Relaxed structures: CuBSe2

In CuBSe2, one Se atom in 16 was replaced by S, Cl or I. All runs used one cell of 32 atoms, in which the atoms and the lattice relaxed.

S substituting for Se in CuBSe2 (I-42d), 1 in 16, relaxed in r2SCAN:
32
Lattice="5.2586 -5.2835 0.0111 5.2586 5.2835 0.0111 -5.2382 0 9.6106" pbc="T T T"
B 2.637 -2.623 0.026
B 7.874 -2.635 0.018
Cu 5.246 0.014 0.037
Se 3.718 -3.948 1.231
Se 1.534 -1.311 1.224
Se 6.803 -1.323 1.235
Se 3.659 1.321 1.232
B 7.898 0.002 2.421
Cu 5.241 2.625 2.419
Cu 5.346 -2.725 2.506
B 2.569 0.021 2.468
Se 3.95 -1.069 3.612
S 1.322 1.01 3.611
Se 6.581 1.082 3.622
Se 3.953 4.215 3.621
Cu 2.557 2.559 4.727
Cu 2.662 -2.658 4.814
B 0.075 0.021 4.754
B 5.264 0.002 4.823
Se 1.11 -1.311 5.998
Se -1.014 1.321 5.99
Se 4.186 1.335 6.002
Se 1.1 3.96 5.998
B 0.007 -2.623 7.196
Cu -2.601 0.014 7.185
Cu 2.646 0.015 7.233
B 0.029 2.649 7.215
Se 1.33 -3.708 8.397
Se 3.962 -1.561 8.427
Se -1.297 -1.546 8.416
Se 1.335 1.576 8.447
Cu 0.019 -5.269 9.61

S substituting for Se in CuBSe2 (I-42d), 1 in 16, relaxed in PBEsol:
32
Lattice="5.21 -5.2367 0.0108 5.21 5.2367 0.0108 -5.1904 0 9.5818" pbc="T T T"
B 2.614 -2.599 0.028
B 7.8 -2.611 0.016
Cu 5.197 0.014 0.037
Se 3.692 -3.912 1.229
Se 1.511 -1.299 1.22
Se 6.731 -1.312 1.231
Se 3.63 1.308 1.227
B 7.824 0.002 2.413
Cu 5.191 2.601 2.411
Cu 5.299 -2.701 2.504
B 2.544 0.02 2.461
Se 3.916 -1.068 3.6
S 1.31 1.008 3.6
Se 6.52 1.08 3.611
Se 3.913 4.169 3.611
B 0.075 0.02 4.739
Cu 2.53 2.536 4.707
Cu 2.639 -2.636 4.8
B 5.216 0.002 4.809
Se 1.108 -1.299 5.98
Se -1.01 1.308 5.973
Se 4.137 1.325 5.982
Se 1.099 3.925 5.979
B 0.006 -2.599 7.172
Cu -2.578 0.014 7.163
Cu 2.621 0.016 7.212
B 0.03 2.626 7.194
Se 1.316 -3.682 8.369
Se -1.285 -1.524 8.391
Se 3.925 -1.54 8.402
Se 1.323 1.555 8.423
Cu 0.018 -5.221 9.58

S substituting for Se in CuBSe2 (I-42d), 1 in 16, relaxed in r2SCAN+rVV10:
32
Lattice="5.2391 -5.2646 0.0109 5.2391 5.2646 0.0109 -5.2191 0 9.5776" pbc="T T T"
B 2.628 -2.613 0.027
B 7.844 -2.625 0.017
Cu 5.226 0.014 0.036
Se 3.707 -3.934 1.227
Se 1.526 -1.306 1.219
Se 6.775 -1.319 1.231
Se 3.647 1.316 1.227
B 7.868 0.002 2.413
Cu 5.221 2.615 2.41
Cu 5.326 -2.714 2.499
B 2.559 0.02 2.459
Se 3.936 -1.068 3.599
S 1.317 1.009 3.598
Se 6.556 1.081 3.609
Se 3.937 4.197 3.609
B 0.075 0.02 4.738
Cu 2.548 2.55 4.709
Cu 2.653 -2.649 4.798
B 5.244 0.002 4.806
Se 1.109 -1.306 5.978
Se -1.013 1.316 5.97
Se 4.167 1.331 5.981
Se 1.099 3.946 5.977
B 0.007 -2.613 7.17
Cu -2.592 0.014 7.161
Cu 2.636 0.015 7.209
B 0.03 2.639 7.191
Se 1.324 -3.697 8.367
Se 3.947 -1.553 8.398
Se -1.292 -1.538 8.387
Se 1.33 1.568 8.418
Cu 0.019 -5.25 9.577

S substituting for Se in CuBSe2 (I-42d), 1 in 16, relaxed in PBE0:
32
Lattice="5.2918 -5.3169 0.012 5.2918 5.3169 0.012 -5.2694 0 9.5233" pbc="T T T"
B 7.923 -2.652 0.02
B 2.653 -2.639 0.026
Cu 5.279 0.014 0.038
Se 3.714 -3.974 1.217
Se 1.57 -1.32 1.214
Se 6.872 -1.331 1.226
Se 3.656 1.329 1.223
B 2.586 0.02 2.446
B 7.948 0.002 2.401
Cu 5.274 2.64 2.399
Cu 5.37 -2.737 2.478
Se 3.973 -1.048 3.581
S 1.331 0.992 3.579
Se 6.623 1.062 3.591
Se 3.981 4.269 3.589
B 0.076 0.02 4.712
Cu 2.584 2.58 4.692
Cu 2.68 -2.677 4.771
B 5.298 0.002 4.78
Se 1.093 -1.32 5.943
Se -0.993 1.329 5.935
Se 1.082 3.986 5.944
Se 4.24 1.343 5.953
B 0.01 -2.639 7.132
Cu -2.616 0.014 7.119
B 0.031 2.664 7.15
Cu 2.663 0.013 7.171
Se 1.34 -3.705 8.322
Se -1.303 -1.58 8.34
Se 3.988 -1.599 8.352
Se 1.345 1.612 8.371
Cu 0.022 -5.304 9.522

S substituting for Se in CuBSe2 (I-42d), 1 in 16, relaxed in HSE06:
32
Lattice="5.2943 -5.3196 0.0121 5.2943 5.3196 0.0121 -5.2718 0 9.5238" pbc="T T T"
B 7.927 -2.654 0.02
B 2.654 -2.64 0.026
Cu 5.282 0.014 0.038
Se 3.716 -3.976 1.217
Se 1.571 -1.321 1.214
Se 6.876 -1.332 1.226
Se 3.657 1.33 1.223
B 2.587 0.02 2.446
B 7.952 0.002 2.401
Cu 5.277 2.642 2.399
Cu 5.373 -2.738 2.478
Se 3.975 -1.048 3.581
S 1.332 0.992 3.579
Se 6.626 1.063 3.591
Se 3.983 4.272 3.589
B 0.077 0.02 4.712
Cu 2.586 2.581 4.692
Cu 2.682 -2.678 4.771
B 5.3 0.002 4.781
Se 1.093 -1.321 5.944
Se -0.993 1.33 5.935
Se 1.082 3.988 5.944
Se 4.243 1.344 5.953
B 0.01 -2.64 7.132
Cu -2.618 0.014 7.12
B 0.032 2.666 7.15
Cu 2.665 0.012 7.171
Se 1.341 -3.706 8.323
Se -1.304 -1.581 8.341
Se 3.99 -1.6 8.353
Se 1.346 1.613 8.371
Cu 0.022 -5.307 9.523

Cl substituting for Se in CuBSe2 (I-42d), 1 in 16, spin-polarized, relaxed in r2SCAN (doubtful: the cells may differ in a second way, such as a distortion that only some of them made, so their differences needn't come from the stated change):
32
Lattice="5.3469 -5.3246 -0.0845 5.2701 5.2464 0.0189 -5.368 0.1347 9.802" pbc="T T T"
Cu 0.03 -0.047 0.067
Cu 5.046 -0.2 0.239
Se 1.764 -1.337 1.098
Se 3.799 -3.996 1.165
Se 6.972 -1.375 1.194
Se 3.752 1.522 1.308
B 3.518 -0.476 1.753
Cu 4.896 -2.055 2.008
B 7.988 -0.024 2.423
Cu 5.427 2.796 2.491
Se 6.6 1.023 3.616
Se 3.94 4.231 3.729
Se 3.815 -0.969 3.796
Cl 1.04 1.098 3.915
Cu 2.51 -2.631 4.88
B 5.285 -0.038 4.865
B -0.14 0.148 4.99
Cu 2.601 2.713 4.999
Se 1.006 -1.227 6.114
Se 4.206 1.336 6.087
Se -1.25 1.405 6.21
Se 1.002 3.979 6.189
B -0.05 -2.557 7.309
Cu 2.585 0.092 7.301
Cu -2.788 0.092 7.426
B -0.114 2.681 7.403
Se 1.281 -3.624 8.549
Se -1.433 -1.558 8.488
Se 3.951 -1.473 8.499
Se 1.155 1.497 8.605
B 2.641 -2.541 9.695
B 2.516 2.581 9.717

Cl substituting for Se in CuBSe2 (I-42d), 1 in 16, spin-polarized, relaxed in PBEsol (doubtful: the cells may differ in a second way, such as a distortion that only some of them made, so their differences needn't come from the stated change):
32
Lattice="5.2961 -5.2767 -0.0829 5.2168 5.1958 0.0228 -5.3107 0.1378 9.753" pbc="T T T"
Cu 0.029 -0.049 0.066
Cu 5 -0.184 0.236
Se 1.743 -1.32 1.095
Se 3.779 -3.958 1.164
Se 6.905 -1.358 1.187
Se 3.717 1.529 1.321
B 3.485 -0.461 1.75
Cu 4.853 -2.035 2.003
B 7.92 -0.029 2.418
Cu 5.388 2.777 2.495
Se 6.535 1.01 3.598
Se 3.899 4.172 3.724
Se 3.767 -0.959 3.78
Cl 1.039 1.09 3.874
B 5.238 -0.045 4.848
Cu 2.482 -2.61 4.852
B -0.132 0.147 4.963
Cu 2.544 2.642 4.951
Se 1.011 -1.211 6.083
Se 4.164 1.327 6.056
Se -1.243 1.397 6.176
Se 1.009 3.938 6.163
B -0.046 -2.526 7.277
Cu 2.563 0.101 7.266
Cu -2.754 0.094 7.394
B -0.109 2.658 7.371
Se 1.272 -3.594 8.507
Se -1.418 -1.533 8.457
Se 3.918 -1.446 8.455
Se 1.137 1.467 8.575
B 2.62 -2.51 9.647
B 2.494 2.551 9.681

Cl substituting for Se in CuBSe2 (I-42d), 1 in 16, spin-polarized, relaxed in r2SCAN+rVV10 (doubtful: the cells may differ in a second way, such as a distortion that only some of them made, so their differences needn't come from the stated change):
32
Lattice="5.3253 -5.3043 -0.0842 5.2489 5.2264 0.0219 -5.3435 0.1371 9.7526" pbc="T T T"
Cu 0.031 -0.046 0.069
Cu 5.026 -0.192 0.241
Se 1.755 -1.328 1.098
Se 3.789 -3.98 1.163
Se 6.941 -1.368 1.189
Se 3.733 1.524 1.317
B 3.506 -0.472 1.752
Cu 4.885 -2.057 2.017
B 7.959 -0.026 2.414
Cu 5.41 2.79 2.487
Se 6.572 1.017 3.598
Se 3.922 4.209 3.718
Se 3.793 -0.963 3.786
Cl 1.038 1.099 3.865
B 5.267 -0.04 4.846
Cu 2.496 -2.625 4.855
B -0.136 0.15 4.958
Cu 2.572 2.672 4.952
Se 1.01 -1.214 6.08
Se 4.192 1.336 6.056
Se -1.242 1.404 6.175
Se 1.009 3.961 6.159
B -0.047 -2.539 7.272
Cu 2.578 0.102 7.267
Cu -2.773 0.096 7.388
B -0.109 2.675 7.368
Se -1.425 -1.544 8.447
Se 1.279 -3.608 8.505
Se 3.939 -1.459 8.457
Se 1.148 1.489 8.571
B 2.633 -2.526 9.648
B 2.508 2.574 9.676

I substituting for Se in CuBSe2 (I-42d), 1 in 16, spin-polarized, relaxed in r2SCAN:
32
Lattice="5.3715 -5.2449 -0.094 5.3715 5.2449 -0.094 -5.5426 0 9.9198" pbc="T T T"
Cu 0.004 -0.015 0.083
Se 3.981 1.37 1.044
Se 1.728 -1.297 1.128
Se 6.985 -1.335 1.085
Se 3.75 -3.97 1.179
B 2.996 -0.015 2.138
Cu 5.354 -2.573 2.276
B 7.989 0.006 2.34
Cu 5.424 2.801 2.38
Se 4.047 -1.095 3.561
Se 6.65 1.093 3.567
I 1.279 0.88 3.661
Se 3.882 4.15 3.668
Cu 2.505 -2.444 4.848
B 5.311 0.006 4.794
Cu 2.575 2.672 4.953
B -0.439 -0.015 5.184
Se 4.179 1.275 6.05
Se 0.944 3.91 6.143
Se 0.829 -1.297 6.195
Se -1.423 1.37 6.278
Cu 2.554 -0.015 7.24
B -0.146 -2.665 7.409
B -0.185 2.625 7.395
Cu -2.896 -0.035 7.509
Se 3.879 -1.518 8.527
Se 1.212 1.528 8.505
Se 1.174 -3.716 8.644
Se -1.493 -1.605 8.621
Cu -0.089 -0.035 9.733
B 2.532 2.58 9.739
B -2.8 2.625 9.848

I substituting for Se in CuBSe2 (I-42d), 1 in 16, spin-polarized, relaxed in PBEsol:
32
Lattice="5.3185 -5.1945 -0.0913 5.3185 5.1945 -0.0913 -5.4838 0 9.8754" pbc="T T T"
Cu 0.005 -0.019 0.091
Se 3.954 1.368 1.05
Se 1.708 -1.283 1.129
Se 6.905 -1.32 1.083
Se 3.722 -3.932 1.178
B 2.975 -0.017 2.137
Cu 5.314 -2.564 2.279
B 7.909 0.009 2.332
Cu 5.375 2.787 2.374
Se 4.014 -1.096 3.55
I 1.268 0.847 3.646
Se 6.586 1.094 3.555
Se 3.84 4.098 3.651
Cu 2.478 -2.408 4.827
B 5.264 0.009 4.778
Cu 2.539 2.63 4.922
B -0.44 -0.017 5.155
Se 4.132 1.263 6.023
Se 0.949 3.874 6.118
Se 0.827 -1.283 6.163
Se -1.418 1.368 6.243
Cu 2.531 -0.019 7.201
B -0.143 -2.64 7.378
B -0.178 2.603 7.361
Cu -2.859 -0.029 7.476
Se 3.844 -1.494 8.493
Se 1.206 1.505 8.464
Se 1.164 -3.69 8.612
Se -1.474 -1.58 8.584
Cu -0.089 -0.029 9.692
B 2.513 2.555 9.699
B -2.77 2.603 9.807

I substituting for Se in CuBSe2 (I-42d), 1 in 16, spin-polarized, relaxed in r2SCAN+rVV10:
32
Lattice="5.3508 -5.2231 -0.0939 5.3508 5.2231 -0.0939 -5.5217 0 9.8857" pbc="T T T"
Cu 0.004 -0.016 0.087
Se 3.971 1.368 1.042
Se 1.72 -1.292 1.124
Se 6.955 -1.329 1.08
Se 3.737 -3.954 1.176
B 2.988 -0.014 2.132
Cu 5.337 -2.567 2.268
B 7.957 0.007 2.332
Cu 5.405 2.797 2.372
Se 4.034 -1.096 3.548
I 1.274 0.871 3.648
Se 6.624 1.093 3.555
Se 3.864 4.128 3.655
Cu 2.494 -2.427 4.831
B 5.292 0.007 4.777
Cu 2.561 2.657 4.935
B -0.44 -0.014 5.165
Se 4.161 1.269 6.027
Se 0.943 3.894 6.123
Se 0.827 -1.292 6.172
Se -1.424 1.368 6.255
Cu 2.544 -0.016 7.21
B -0.145 -2.656 7.384
B -0.185 2.615 7.368
Cu -2.884 -0.034 7.485
Se 3.864 -1.507 8.497
Se 1.207 1.518 8.472
Se 1.169 -3.705 8.617
Se -1.487 -1.597 8.591
Cu -0.091 -0.034 9.697
B 2.521 2.567 9.704
B -2.789 2.615 9.814

I substituting for Se in CuBSe2 (I-42d), 1 in 16, spin-polarized, relaxed in PBE0:
32
Lattice="5.4037 -5.2765 -0.096 5.4037 5.2765 -0.096 -5.5809 0 9.8373" pbc="T T T"
Cu 0.005 -0.007 0.084
Se 3.977 1.382 1.032
Se 1.765 -1.302 1.111
Se 7.05 -1.346 1.071
Se 3.742 -3.995 1.173
B 3.006 -0.008 2.123
Cu 5.394 -2.598 2.26
B 8.032 0.005 2.316
Cu 5.46 2.824 2.359
Se 4.074 -1.078 3.524
Se 6.688 1.071 3.533
I 1.284 0.839 3.629
Se 3.898 4.199 3.638
B 5.344 0.005 4.75
Cu 2.513 -2.452 4.803
Cu 2.578 2.679 4.902
B -0.437 -0.008 5.135
Se 4.23 1.281 5.989
Se 0.803 -1.302 6.147
Se 0.923 3.93 6.091
Se -1.408 1.382 6.226
Cu 2.564 -0.007 7.174
B -0.15 -2.684 7.346
B -0.192 2.646 7.332
Cu -2.912 -0.037 7.448
Se 1.209 1.564 8.432
Se -1.506 -1.649 8.548
Se 3.898 -1.546 8.452
Se 1.183 -3.713 8.567
Cu -0.1 -0.037 9.647
B 2.542 2.593 9.653
B -2.82 2.646 9.763

I substituting for Se in CuBSe2 (I-42d), 1 in 16, spin-polarized, relaxed in HSE06:
32
Lattice="5.4065 -5.2793 -0.0961 5.4065 5.2793 -0.0961 -5.584 0 9.8379" pbc="T T T"
Cu 0.005 -0.007 0.085
Se 3.979 1.383 1.032
Se 1.767 -1.302 1.111
Se 7.054 -1.347 1.071
Se 3.744 -3.997 1.173
B 3.009 -0.009 2.122
Cu 5.397 -2.6 2.259
B 8.037 0.005 2.316
Cu 5.463 2.827 2.359
Se 4.077 -1.078 3.524
Se 6.692 1.071 3.533
I 1.285 0.839 3.629
Se 3.9 4.201 3.639
B 5.347 0.005 4.75
Cu 2.513 -2.453 4.803
Cu 2.58 2.68 4.903
B -0.439 -0.009 5.136
Se 4.233 1.282 5.989
Se 0.803 -1.302 6.148
Se 0.923 3.932 6.092
Se -1.409 1.383 6.226
Cu 2.565 -0.007 7.174
B -0.151 -2.685 7.346
B -0.192 2.647 7.332
Cu -2.913 -0.037 7.449
Se 1.209 1.565 8.433
Se -1.507 -1.65 8.548
Se 3.9 -1.547 8.452
Se 1.183 -3.714 8.567
Cu -0.101 -0.037 9.648
B 2.543 2.594 9.654
B -2.822 2.647 9.764
